Computed properties of Sn2GeCuSe4 (Pm)

This crystal was derived from Sn3ZnO4 (Pm; itself made from SnO by substitution) by replacing 33.3% of the Sn by Ge in an ordered pattern, then replacing O by Se, then replacing Zn by Cu.

Method
r2SCAN+rVV10: meta-GGA DFT (our DFT code), gave the structure
HSE06: hybrid DFT (our DFT code), at the r2SCAN+rVV10 geometry
rVV10: plane-wave DFT (our DFT code), relaxed for itself

Computing times, on virtual CPUs of a shared AMD EPYC server
Method | k-points | One run
r2SCAN+rVV10 (our DFT code) | 9×9×4 | 3 min on 2 CPUs
r2SCAN+rVV10 (VASP) | 9×9×4 | not given
rVV10 (our DFT code) | 9×9×4 | 2.9 min on 1 CPU
r2SCAN (our DFT code) | 9×9×4 | 5.3 min on 4 CPUs
HSE06 (our DFT code) | 9×9×4 | 2.2 min on 12 CPUs
One run is the wall time to compute the 8-atom cell from scratch, at fixed geometry with those k-points, plus any analysis of its bands, orbitals and charges, which differs between methods.

HSE06 tends to make a metal's bands too wide and its moments too large, so a GGA is often nearer to measurement. The density of states is a broadened average over interpolated bands, and can be 20% or more from the value at the Fermi level itself.

Structure
{"space_group": "Pm (No. 6)", "abc_angstrom": [4.625, 3.96, 10.85], "angles": [90, 98.97, 90], "sites": [["Se", "1a", 0.3306, 0, 0.5864], ["Se", "1b", 0.9044, 0.5, 0.7733], ["Se", "1a", 0.0512, 0, 0.0793], ["Se", "1b", 0.6504, 0.5, 0.3493], ["Cu", "1b", 0.6075, 0.5, 0.5688], ["Ge", "1a", 0.2585, 0, 0.8074], ["Sn", "1b", 0.656, 0.5, 0.9984], ["Sn", "1a", 0.0413, 0, 0.3371]]}

Properties
Property | r2SCAN+rVV10 | HSE06 | rVV10
Formation energy (eV/atom) | −0.288 | n/a | −0.277
Volume per atom (Å³) | 24.54 | n/a | 26.07
Density of states at E_F (states/eV per atom) | 0.43 | 0.30 | 0.53

It has no band gap in r2SCAN+rVV10. It has none in HSE06 either.